RuPtP (F-43m)

RuPtP was built from RuPdP (F-43m) by replacing Pd by Pt.

We optimised the atoms and lattice with plane-wave r2SCAN in our DFT code, keeping the symmetry. For comparison we relaxed it with the hybrid HSE06 (our DFT code).

Computing times, on virtual CPUs of a shared Intel Xeon server
Method | k-points | One run
r2SCAN (our DFT code) | 12×12×12 | 36 s on 1 CPU
r2SCAN+SOC (our DFT code) | 12×12×12 | 78 s on 1 CPU
MS0 (VASP) | 12×12×12 | not given
HSE06 (our DFT code) | 10×10×10 | 56 s on 4 CPUs
HSE12 (our DFT code) | 10×10×10 | 69 s on 4 CPUs
RPA@r2SCAN (VASP) | n/a | not given
PBEsol+DMFT (w2dynamics) | 18×18×18 | not given
One run is the wall time to compute the 3-atom cell from scratch, at fixed geometry with those k-points, plus any analysis of its bands, orbitals and charges, which differs between methods. The RPA's time for a cell covers about twenty starts of its program, on the primitive cell and several k-meshes, which count as one run. DMFT's k-points and times are for primitive cells, which can have fewer atoms, and one run covers its bands and all the iterations of its loop.

The formation energy's elemental references include orthorhombic P. The plasma energy is the unscreened one, from the bands' slopes on the Fermi surface, which was sampled on a fine grid of its own, and not on the k-mesh. It is not the plasmon's energy, which is shifted by transitions between bands. Among metals that have been measured, Drude fits to optical data mostly come within 10% of such values for simple and noble metals. They are up to about 40% lower for transition metals and their compounds, and lower still for strongly correlated ones. Spin-orbit coupling can matter with Pt: in tests on metals with 5d elements, it lowered the plasma energy by 5% typically and 17% at most. The resistivity is only the part that phonons cause in a perfect, ordered crystal, by the Boltzmann equation with harmonic phonons and no thermal expansion. In tests, half of 74 compounds measured 1.1 to 2 times r2SCAN's value, or 1.2 to 2.1 times PBEsol's, in part from their defects. A quarter measured more, carbides often several times as much, and a few about a third less than was computed. Spin-orbit coupling is left out, and can matter with Pt: in tests with Ta, W, Re, Ir and Pt, leaving it out put the resistivity 4 to 36% low. HSE06 tends to make a metal's bands too wide and its moments too large, so a GGA is often nearer to measurement.

The crystal is cubic (F-43m). Its primitive cell in extended XYZ format, in Å:
3
Lattice="0 2.7852 2.7852 2.7852 0 2.7852 2.7852 2.7852 0" pbc="T T T"
P 4.178 4.178 4.178
Ru 0 0 0
Pt 2.785 2.785 2.785

Method | Formation energy (eV/atom) | Volume per atom (Å³) | Resistivity from phonons at 300 K (mean over directions), in μΩ cm | Drude plasma energy (mean over directions), in eV
r2SCAN | −0.543 | 14.40 | 4.8 | 6.97
HSE06 | −0.655 | 14.17 | n/a | n/a

It has no band gap in r2SCAN. It has none in HSE06 or HSE12 either. The machine-learned potential SevenNet-l3i5 disagrees on the formation energy, giving −0.345 eV/atom. Dynamical mean-field theory (PBEsol+DMFT in w2dynamics; U = 4.7 eV and J = 0.62 eV on Ru d; a static U of 2 eV on P p) describes the paramagnet at 600 K. Such results depend on U and J, and some true Mott insulators stay metals. The paramagnet is a Fermi liquid. It has a mass enhancement of 1.1 and no large unscreened d moment.

At 0 K, r2SCAN finds no imaginary vibration in a supercell of 192 atoms. The RPA's numerical error is about 5 meV per atom in a crystal with a clear gap and 15 in one without, or at times three times that, so it doesn't resolve smaller differences. In RPA@r2SCAN (VASP), at the r2SCAN geometry, this crystal's formation energy from the elements is −0.413 eV/atom.